Monoclinic La4AgGaO8 from first principles

La4AgGaO8 was modelled from La4CuAlO8 (C2/m; itself made from La2NiO4 by substitution) by replacing Al by Ga, then replacing Cu by Ag.

Structure relaxed by PBEsol in the program VASP. Relaxed separately: the machine-learned potential SevenNet-0+D3(BJ).

Computing times, on virtual CPUs of a shared server
Method | k-points | One run
PBEsol (VASP) | 5×5×5 | 3.5 min on 6 CPUs
SevenNet-0+D3(BJ) | n/a | under 1 s on 1 CPU
One run is the wall time to compute the 14-atom cell from scratch, at fixed geometry with those k-points, plus any analysis of its bands, orbitals and charges, which differs between methods.

A machine-learned potential finds that this structure, once disturbed, distorts and gains at least 35 meV per atom.

Property | PBEsol | SevenNet-0+D3(BJ)
Band gap (eV) | 1.46 | n/a
Formation energy (eV/atom) | −2.738 | −2.782
Volume per atom (Å³) | 14.58 | 14.73
Harmonic-mean electron mass (m_e) | 0.519 | n/a

In PBEsol the gap is nearly direct; the valence edge is mainly O p and Ag d.

At 0 K, SevenNet-0+D3(BJ) finds it unstable, with imaginary vibration at the zone centre (down to 90i cm⁻¹).

The crystal is monoclinic (C2/m). Its primitive cell in POSCAR format:
La4AgGaO8
1.0
0.163 -6.192 -2.7367
0.163 -6.192 2.7367
-6.027 0.1056 0
O Ga Ag La
8 1 1 4
Direct
0.2765 0.7909 0.2183
0.2091 0.7235 0.7817
0.7235 0.2091 0.7817
0.7909 0.2765 0.2183
0.8232 0.8232 0.0967
0.3046 0.3046 0.4008
0.1768 0.1768 0.9033
0.6954 0.6954 0.5992
0 0 0
0.5 0.5 0.5
0.6406 0.6406 0.9726
0.1384 0.1384 0.5093
0.3594 0.3594 0.0274
0.8616 0.8616 0.4907

Ga has 6 O at 1.90 to 2.29 Å; Ag has 6 O at 2.26 to 2.47 Å.